Relaxed structures: Mo4SSe7

One point defect at a time was put into Mo4SSe7: Se-on-Mo antisite (site 1 of 4); Mo vacancy (site 4 of 4); Se-on-Mo antisite (site 4 of 4). The perfect cell has 36 atoms. Its lattice was held, and the atoms relaxed.

A neutral Se-on-Mo antisite (site 1 of 4) in Mo4SSe7 (P3m1), 36-atom cell, spin-polarized, relaxed in r2SCAN+D3(BJ) (VASP):
36
Lattice="-4.927 2.8446 0 4.927 2.8446 0 0 0 -25.8341" pbc="T T T"
Se -1.655 2.851 -24.306
Se 1.63 2.851 -24.306
Se 4.914 2.851 -24.307
Mo 1.629 0.954 -22.643
Mo -0.012 3.8 -22.643
Mo 3.272 3.799 -22.641
Se -1.655 2.851 -20.981
Se 1.63 2.851 -20.981
Se 4.915 2.851 -20.976
Se 3.197 3.843 -17.877
Se 1.763 1.096 -17.832
Se -0.069 3.613 -17.832
Mo -1.701 2.767 -16.116
Mo 1.679 2.933 -16.116
Se 0.565 5.362 -16.124
Se 1.759 1.096 -14.404
Se -0.07 3.617 -14.404
Se 3.189 3.847 -14.345
Se -1.664 2.856 -11.244
Se 1.621 2.856 -11.244
Se 4.907 2.856 -11.248
Mo 1.621 0.959 -9.568
Mo -0.021 3.805 -9.568
Mo 3.264 3.804 -9.571
S -1.663 2.856 -8.066
S 1.622 2.856 -8.066
S 4.905 2.856 -8.066
Se 1.627 0.956 -4.976
Se -0.015 3.801 -4.976
Se 3.269 3.801 -4.976
Mo -1.658 2.853 -3.313
Mo 1.627 2.853 -3.313
Mo 4.912 2.853 -3.313
Se 1.627 0.956 -1.65
Se -0.015 3.801 -1.65
Se 3.269 3.801 -1.65

A neutral Se-on-Mo antisite (site 1 of 4) in Mo4SSe7 (P3m1), 36-atom cell, spin-polarized, relaxed in rev-vdW-DF2 (VASP):
36
Lattice="-4.9274 2.8449 0 4.9274 2.8449 0 0 0 -25.8702" pbc="T T T"
Se -1.653 2.85 -24.356
Se 1.632 2.851 -24.356
Se 4.916 2.85 -24.356
Mo 1.631 0.953 -22.672
Mo -0.011 3.799 -22.672
Mo 3.275 3.798 -22.67
Se -1.654 2.849 -20.989
Se 4.917 2.85 -20.985
Se 1.632 2.851 -20.989
Se 1.763 1.1 -17.887
Se -0.072 3.612 -17.887
Se 3.207 3.838 -17.915
Mo -1.708 2.77 -16.136
Mo 1.674 2.937 -16.136
Se 0.538 5.378 -16.146
Se 1.757 1.101 -14.39
Se -0.075 3.617 -14.39
Se 3.193 3.846 -14.342
Se -1.663 2.855 -11.276
Se 1.623 2.856 -11.276
Se 4.909 2.855 -11.28
Mo 1.622 0.958 -9.579
Mo -0.019 3.804 -9.579
Mo 3.266 3.804 -9.582
S -1.661 2.855 -8.064
S 1.624 2.855 -8.064
S 4.907 2.856 -8.064
Se 1.628 0.956 -5.006
Se -0.015 3.801 -5.006
Se 3.27 3.801 -5.006
Mo -1.657 2.852 -3.323
Mo 1.628 2.852 -3.323
Mo 4.913 2.853 -3.322
Se 1.628 0.956 -1.639
Se -0.015 3.801 -1.639
Se 3.27 3.801 -1.639

A neutral Mo vacancy (site 4 of 4) in Mo4SSe7 (P3m1), 36-atom cell, spin-polarized, relaxed in r2SCAN+D3(BJ) (VASP):
{"group": "P31m", "cell": {"a": 5.689, "c": 25.834}, "sites": [["Mo", "1a", 0, 0, 0.8767], ["Mo", "2b", "1/3", "2/3", 0.3625], ["Mo", "2b", "1/3", "2/3", 0.8767], ["Mo", "3c", 0, 0.6664, 0.1292], ["Mo", "3c", 0, 0.667, 0.6244], ["S", "3c", 0, 0.6622, 0.311], ["Se", "1a", 0, 0, 0.0648], ["Se", "1a", 0, 0, 0.1934], ["Se", "1a", 0, 0, 0.5595], ["Se", "1a", 0, 0, 0.6888], ["Se", "2b", "1/3", "2/3", 0.0648], ["Se", "2b", "1/3", "2/3", 0.1936], ["Se", "2b", "1/3", "2/3", 0.5601], ["Se", "2b", "1/3", "2/3", 0.6887], ["Se", "3c", 0, 0.6264, 0.4331], ["Se", "3c", 0, 0.6667, 0.9411], ["Se", "3c", 0, 0.6667, 0.8123]]}

A neutral Mo vacancy (site 4 of 4) in Mo4SSe7 (P3m1), 36-atom cell, spin-polarized, relaxed in rev-vdW-DF2 (VASP):
{"group": "P31m", "cell": {"a": 5.69, "c": 25.87}, "sites": [["Mo", "1a", 0, 0, 0.8765], ["Mo", "2b", "1/3", "2/3", 0.3635], ["Mo", "2b", "1/3", "2/3", 0.8765], ["Mo", "3c", 0, 0.6663, 0.13], ["Mo", "3c", 0, 0.6667, 0.6238], ["S", "3c", 0, 0.6592, 0.3102], ["Se", "1a", 0, 0, 0.065], ["Se", "1a", 0, 0, 0.1949], ["Se", "1a", 0, 0, 0.5584], ["Se", "1a", 0, 0, 0.6888], ["Se", "2b", "1/3", "2/3", 0.0649], ["Se", "2b", "1/3", "2/3", 0.1952], ["Se", "2b", "1/3", "2/3", 0.5587], ["Se", "2b", "1/3", "2/3", 0.6888], ["Se", "3c", 0, 0.6511, 0.4331], ["Se", "3c", 0, 0.6667, 0.9416], ["Se", "3c", 0, 0.6667, 0.8115]]}

A neutral Se-on-Mo antisite (site 4 of 4) in Mo4SSe7 (P3m1), 36-atom cell, spin-polarized, relaxed in r2SCAN+D3(BJ) (VASP):
36
Lattice="-4.927 2.8446 0 4.927 2.8446 0 0 0 -25.8341" pbc="T T T"
Se -1.659 2.838 -24.295
Se 1.625 2.838 -24.295
Se 4.91 2.838 -24.295
Mo 1.625 0.941 -22.631
Mo -0.017 3.786 -22.631
Mo 3.267 3.786 -22.631
Se -1.66 2.838 -20.967
Se 1.625 2.838 -20.967
Se 4.91 2.838 -20.967
Se 1.616 0.937 -17.774
Se -0.026 3.78 -17.774
Se 3.257 3.78 -17.775
Mo -1.669 2.831 -16.111
Mo 1.616 2.832 -16.108
Mo 4.9 2.833 -16.111
Se 1.616 0.935 -14.448
Se -0.027 3.781 -14.448
Se 3.258 3.781 -14.443
Se 1.517 2.776 -11.311
Se -1.725 2.995 -11.272
Se 0.087 5.547 -11.272
Se -1.097 1.266 -9.555
Mo 1.578 0.988 -9.536
Mo 0 3.722 -9.536
S 1.558 2.799 -8.056
S -1.731 3.016 -7.995
S 0.101 5.532 -7.995
Se 1.632 0.949 -4.98
Se -0.007 3.788 -4.98
Se 3.275 3.79 -4.983
Mo -1.652 2.842 -3.319
Mo 1.634 2.843 -3.317
Mo 4.918 2.842 -3.319
Se 1.633 0.945 -1.654
Se -0.01 3.791 -1.654
Se 3.276 3.791 -1.654

A neutral Se-on-Mo antisite (site 4 of 4) in Mo4SSe7 (P3m1), 36-atom cell, spin-polarized, relaxed in rev-vdW-DF2 (VASP):
36
Lattice="-4.9274 2.8449 0 4.9274 2.8449 0 0 0 -25.8702" pbc="T T T"
Se -1.659 2.838 -24.348
Se 1.625 2.838 -24.348
Se 4.91 2.838 -24.348
Mo 1.625 0.941 -22.664
Mo -0.017 3.786 -22.664
Mo 3.268 3.786 -22.664
Se -1.66 2.838 -20.98
Se 1.625 2.838 -20.98
Se 4.91 2.838 -20.98
Se 1.618 0.938 -17.81
Se -0.024 3.782 -17.81
Se 3.259 3.781 -17.811
Mo -1.667 2.832 -16.127
Mo 1.618 2.834 -16.124
Mo 4.902 2.834 -16.127
Se 1.618 0.936 -14.444
Se -0.025 3.782 -14.444
Se 3.26 3.782 -14.439
Se 1.526 2.781 -11.331
Se -1.72 3.002 -11.313
Se 0.094 5.548 -11.313
Se -1.12 1.253 -9.562
Mo 1.577 0.982 -9.546
Mo -0.006 3.724 -9.546
S 1.556 2.798 -8.052
S -1.73 3.025 -7.981
S 0.11 5.528 -7.981
Se 1.631 0.949 -5.013
Se -0.008 3.787 -5.013
Se 3.273 3.789 -5.017
Mo -1.653 2.842 -3.332
Mo 1.632 2.842 -3.329
Mo 4.917 2.842 -3.332
Se 1.632 0.944 -1.647
Se -0.011 3.79 -1.647
Se 3.275 3.791 -1.646
